Relaxed structures: Hf2ZrTi2N5

In Hf2ZrTi2N5, every Ti atom was replaced by Si or Cr. Each began in the structure of Hf2ZrTi2N5, and the atoms and the lattice relaxed within its symmetry.

Hf2ZrCr2N5 (I4/mmm), held on the lattice of Hf2ZrTi2N5, spin-polarized, relaxed in PBE (VASP):
{"group": "I4/mmm", "cell": {"a": 3.152, "c": 22.254}, "sites": [["Cr", "4e", 0, 0, 0.2045], ["Hf", "4e", 0, 0, 0.3909], ["N", "2b", 0, 0, 0.5], ["N", "4e", 0, 0, 0.1061], ["N", "4e", 0, 0, 0.2947], ["Zr", "2a", 0, 0, 0]]}
